Relaxed structures: La3Rh2In3

One point defect at a time was put into La3Rh2In3: In-on-Rh antisite; La-on-In antisite; In interstitial. The perfect cell has 24 atoms. Its lattice was held, and the atoms relaxed.

La3Rh2In3 (P31m), relaxed in r2SCAN:
{"group": "P31m", "cell": {"a": 7.707, "c": 3.992}, "sites": [["In", "3c", 0, 0.2351, 0.5003], ["La", "3c", 0, 0.582, 0.0005], ["Rh", "2b", "1/3", "2/3", 0.4989]]}

La3Rh2In3 (P31m), relaxed in PBEsol:
{"group": "P31m", "cell": {"a": 7.613, "c": 3.934}, "sites": [["In", "3c", 0, 0.7647, 0.4998], ["La", "3c", 0, 0.4178, 0.9997], ["Rh", "2b", "1/3", "2/3", 0.5008]]}

La3Rh2In3 (P31m), relaxed in r2SCAN+D3(BJ):
{"group": "P31m", "cell": {"a": 7.665, "c": 3.961}, "sites": [["In", "3c", 0, 0.2342, 0.5003], ["La", "3c", 0, 0.582, 0.0004], ["Rh", "2b", "1/3", "2/3", 0.4989]]}

A neutral In-on-Rh antisite in La3Rh2In3 (P31m), 24-atom cell, relaxed in r2SCAN:
{"group": "R3", "cell": {"a": 13.349, "c": 11.975}, "sites": [["In", "3a", 0, 0, 0.4931], ["In", "9b", 0.153, 0.4101, 0.8421], ["In", "9b", 0.1551, 0.4111, 0.5039], ["In", "9b", 0.1568, 0.4129, 0.1528], ["La", "9b", 0.0528, 0.866, 0.0031], ["La", "9b", 0.0578, 0.8551, 0.6768], ["La", "9b", 0.0586, 0.8479, 0.3221], ["Rh", "3a", 0, 0, 0.1698], ["Rh", "3a", 0, 0, 0.8336], ["Rh", "9b", 0.0026, 0.6621, 0.167]]}

A neutral In-on-Rh antisite in La3Rh2In3 (P31m), 24-atom cell, relaxed in PBEsol:
{"group": "R3", "cell": {"a": 13.186, "c": 11.801}, "sites": [["In", "3a", 0, 0, 0.4919], ["In", "9b", 0.154, 0.4106, 0.8432], ["In", "9b", 0.1561, 0.4125, 0.5028], ["In", "9b", 0.1561, 0.4121, 0.1528], ["La", "9b", 0.0529, 0.866, 0.0035], ["La", "9b", 0.0585, 0.8552, 0.6753], ["La", "9b", 0.0594, 0.8479, 0.323], ["Rh", "3a", 0, 0, 0.1729], ["Rh", "3a", 0, 0, 0.8319], ["Rh", "9b", 0.0009, 0.6623, 0.1672]]}

A neutral La-on-In antisite in La3Rh2In3 (P31m), 24-atom cell, relaxed in r2SCAN:
24
Lattice="7.7069 0 3.9918 -3.8534 6.6743 3.9918 -3.8534 -6.6743 3.9918" pbc="T T T"
In -0.949 -1.681 2.065
In 1.93 -0.019 2.065
La -0.929 1.609 2.107
La -2.168 -3.939 3.991
La 1.63 -2.824 3.957
La -3.397 -0.116 4.005
La 4.495 -0.092 3.991
La 1.799 2.884 4.005
La -2.323 4.023 4.102
In -0.907 -1.519 5.825
In 1.769 0.026 5.825
In -0.92 1.594 5.798
Rh 0.023 -4.404 5.993
Rh -3.876 -2.363 6.012
Rh 3.803 -2.222 5.993
Rh -3.921 2.182 5.976
Rh 3.984 2.175 6.012
Rh 0.071 4.487 5.976
In 2.925 -5.067 6.096
La 1.532 -2.653 7.886
La -3.156 0.016 7.976
La 1.564 2.741 7.976
In -0.878 -1.517 10.047
In 1.753 0.002 10.047

A neutral La-on-In antisite in La3Rh2In3 (P31m), 24-atom cell, relaxed in PBEsol:
24
Lattice="7.6127 0 3.9337 -3.8063 6.5928 3.9337 -3.8063 -6.5928 3.9337" pbc="T T T"
In -0.931 -1.653 2.033
In 1.897 -0.02 2.033
La -0.917 1.589 2.084
La -2.16 -3.891 3.936
La 1.611 -2.79 3.903
La -3.34 -0.103 3.944
La 4.449 -0.075 3.936
La 1.759 2.841 3.944
La -2.289 3.964 4.033
In -0.895 -1.51 5.748
In 1.755 0.02 5.748
In -0.911 1.578 5.731
Rh 0.023 -4.363 5.903
Rh -3.822 -2.29 5.92
Rh 3.767 -2.201 5.903
Rh -3.859 2.16 5.888
Rh 3.895 2.165 5.92
Rh 0.059 4.422 5.888
In 2.893 -5.011 5.992
La 1.521 -2.635 7.782
La -3.121 0.016 7.857
La 1.547 2.71 7.857
In -0.871 -1.513 9.898
In 1.745 -0.002 9.898

A neutral In interstitial in La3Rh2In3 (P31m), 24-atom cell, relaxed in r2SCAN:
{"group": "R3m", "cell": {"a": 13.349, "c": 11.975}, "sites": [["In", "3a", 0, 0, 0.3214], ["In", "9b", 0.1589, 0.0794, 0.8519], ["In", "9b", 0.1589, 0.0795, 0.5138], ["In", "9b", 0.1631, 0.0815, 0.1342], ["La", "9b", 0.0374, 0.5187, 0.6632], ["La", "9b", 0.0513, 0.5256, 0.0002], ["La", "9b", 0.0652, 0.5326, 0.3396], ["Rh", "18c", 0.0055, 0.3353, 0.1671]]}

A neutral In interstitial in La3Rh2In3 (P31m), 24-atom cell, relaxed in PBEsol:
{"group": "R3m", "cell": {"a": 13.186, "c": 11.801}, "sites": [["In", "3a", 0, 0, 0.3229], ["In", "9b", 0.1595, 0.0798, 0.8504], ["In", "9b", 0.1599, 0.0799, 0.516], ["In", "9b", 0.1619, 0.081, 0.1329], ["La", "9b", 0.0368, 0.5184, 0.6626], ["La", "9b", 0.0527, 0.5263, 0.0012], ["La", "9b", 0.0646, 0.5323, 0.3394], ["Rh", "18c", 0.0044, 0.335, 0.1672]]}

A neutral In interstitial in La3Rh2In3 (P31m), 24-atom cell, relaxed in r2SCAN+D3(BJ):
{"group": "R3m", "cell": {"a": 13.276, "c": 11.883}, "sites": [["In", "3a", 0, 0, 0.3203], ["In", "9b", 0.158, 0.079, 0.5145], ["In", "9b", 0.1588, 0.0794, 0.8532], ["In", "9b", 0.1623, 0.0811, 0.1321], ["La", "9b", 0.0358, 0.5179, 0.6627], ["La", "9b", 0.0513, 0.5257, 0.0003], ["La", "9b", 0.0662, 0.5331, 0.3405], ["Rh", "18c", 0.0055, 0.3352, 0.1672]]}
